Computed properties of Co2Ir2NiCu3 (P2)

This crystal was derived from Co4NiCu3 (P2; itself made from Co by substitution) by making a 1 + 1 superlattice of Co and Ir (100) planes (on the ordered crystal's own axes).

The geometry is from PBE (our DFT code, 420 eV cutoff) under symmetry constraints. Single-point runs followed with r2SCAN (Quantum ESPRESSO). Values from the machine-learned potential MACE-MPA-0 follow a separate relaxation.

Computing times, on virtual CPUs of a shared Intel Xeon (Granite Rapids) server
Method | k-points | One run
PBE (our DFT code) | 9×9×7 | 98 s on 16 CPUs
r2SCAN (Quantum ESPRESSO) | 9×9×7 | not given
MACE-MPA-0 | n/a | under 1 s on 1 CPU
One run is the wall time to compute the 8-atom cell from scratch, at fixed geometry with those k-points, plus any analysis of its bands, orbitals and charges, which differs between methods.

Bulk Co2Ir2NiCu3 (1 + 1 superlattice) was computed with parallel spins. At its relaxed geometry under PBE, the lower of two antiparallel starts ends within 15 meV per magnetic atom, so the true order is left open. The k-mesh alone can make changes of about 3% in the density of states, so its trend here is hardly resolved.

data_Co2Ir2NiCu3
_symmetry_space_group_name_H-M 'P2'
_symmetry_Int_Tables_number 3
_cell_length_a 4.52
_cell_length_b 5.15
_cell_length_c 4.549
_cell_angle_alpha 90
_cell_angle_beta 110.67
_cell_angle_gamma 90
loop_
_atom_site_label
_atom_site_fract_x
_atom_site_fract_y
_atom_site_fract_z
Ir1 0 0.0165 0
Co1 0.5 0.9891 0.5
Ir2 0 0.2423 0.5
Co2 0.5 0.4929 0.5
Ni1 0.5 0.2535 0
Cu1 0 0.5158 0
Cu2 0 0.741 0.5
Cu3 0.5 0.7489 0

At 0 K, MACE-MPA-0 finds no imaginary vibration in a supercell of 64 atoms. In PBE it is unstable against its elements.

Method | Formation energy (eV/atom) | Spin moment per atom (μB) | Volume per atom (Å³) | Bulk modulus (GPa)
PBE | 0.105 | 0.56 | 12.39 | n/a
MACE-MPA-0 | 0.111 | n/a | 12.40 | 196
r2SCAN | n/a | 0.71 | n/a | n/a

It has no band gap in PBE, and the states at the Fermi level are mainly Co d and Ir d. r2SCAN in our DFT code has no result, as it didn't converge within the allowed steps.